Relaxed structures from a DFT study of SnO2 (P42/mnm) with Ge on 6.25% of the Sn sites (1.7×10²¹ cm⁻³); periodic array of neutral dopants, at the undoped r2SCAN lattice

They can include metastable forms, forms that only their symmetry keeps from distorting, and reference structures, such as a clean host or a free molecule. Many lattices were held, and may come from another functional.

A doped cell (GeSn15O32), relaxed in r2SCAN on the undoped crystal's lattice:
{"group": "Fmmm", "cell": {"a": 12.804, "b": 13.461, "c": 13.461}, "sites": [["Ge", "4a", 0, 0, 0], ["O", "8i", 0, 0, 0.1445], ["O", "8i", 0, 0, 0.3441], ["O", "16j", 0.25, 0.25, 0.0965], ["O", "16m", 0, 0.2476, 0.4025], ["O", "16n", 0.2489, 0, 0.3472], ["O", "16o", 0.116, 0.0934, 0], ["O", "16o", 0.126, 0.0971, 0.5], ["O", "32p", 0.125, 0.1529, 0.2482], ["Sn", "4b", 0, 0, 0.5], ["Sn", "8c", 0, 0.25, 0.25], ["Sn", "8f", 0.25, 0.25, 0.25], ["Sn", "8g", 0.247, 0, 0], ["Sn", "16n", 0.1243, 0, 0.2463], ["Sn", "16o", 0.1241, 0.2486, 0]]}
